Relaxed structures: TiMoS2Te2

One point defect at a time was put into TiMoS2Te2: Ti vacancy; Ti-on-Mo antisite; Mo-on-Te antisite (next to 3 Mo). The perfect cell has 24 atoms. Its lattice was held, and the atoms relaxed.

A neutral Ti vacancy in TiMoS2Te2 (P3m1), 24-atom cell, relaxed in rev-vdW-DF2 (VASP):
{"group": "P3m1", "cell": {"a": 6.859, "c": 13.062}, "sites": [["Mo", "1b", "1/3", "2/3", 0.7193], ["Mo", "3d", 0.3331, 0.1666, 0.7195], ["S", "1a", 0, 0, 0.6094], ["S", "1b", "1/3", "2/3", 0.3925], ["S", "3d", 0.3353, 0.1677, 0.3844], ["S", "3d", 0.5001, 0.0002, 0.6099], ["Te", "1a", 0, 0, 0.8642], ["Te", "1b", "1/3", "2/3", 0.1369], ["Te", "3d", 0.0005, 0.5003, 0.864], ["Te", "3d", 0.3524, 0.1762, 0.1265], ["Ti", "3d", 0.5031, 0.0062, 0.2939]]}

A neutral Ti-on-Mo antisite in TiMoS2Te2 (P3m1), 24-atom cell, relaxed in rev-vdW-DF2 (VASP):
{"group": "P3m1", "cell": {"a": 6.859, "c": 13.062}, "sites": [["Mo", "3d", 0.0035, 0.5018, 0.7155], ["S", "1a", 0, 0, 0.3891], ["S", "1c", "2/3", "1/3", 0.6103], ["S", "3d", 0.0003, 0.5001, 0.3896], ["S", "3d", 0.1666, 0.3333, 0.6099], ["Te", "1a", 0, 0, 0.1351], ["Te", "1c", "2/3", "1/3", 0.8599], ["Te", "3d", 0.1676, 0.3353, 0.8632], ["Te", "3d", 0.5002, 0.0004, 0.1352], ["Ti", "1a", 0, 0, 0.7138], ["Ti", "1c", "2/3", "1/3", 0.2882], ["Ti", "3d", 0.1668, 0.3336, 0.2878]]}

A neutral Mo-on-Te antisite (next to 3 Mo) in TiMoS2Te2 (P3m1), 24-atom cell, relaxed in rev-vdW-DF2 (VASP):
{"group": "P3m1", "cell": {"a": 6.859, "c": 13.062}, "sites": [["Mo", "1a", 0, 0, 0.865], ["Mo", "1b", "1/3", "2/3", 0.7262], ["Mo", "3d", 0.309, 0.1545, 0.7278], ["S", "1a", 0, 0, 0.6068], ["S", "1b", "1/3", "2/3", 0.3805], ["S", "3d", 0.001, 0.5005, 0.6194], ["S", "3d", 0.3346, 0.1673, 0.3805], ["Te", "1b", "1/3", "2/3", 0.1275], ["Te", "3d", 0.0044, 0.5022, 0.8731], ["Te", "3d", 0.3299, 0.165, 0.1268], ["Ti", "1a", 0, 0, 0.2795], ["Ti", "3d", 0.0004, 0.5002, 0.2773]]}
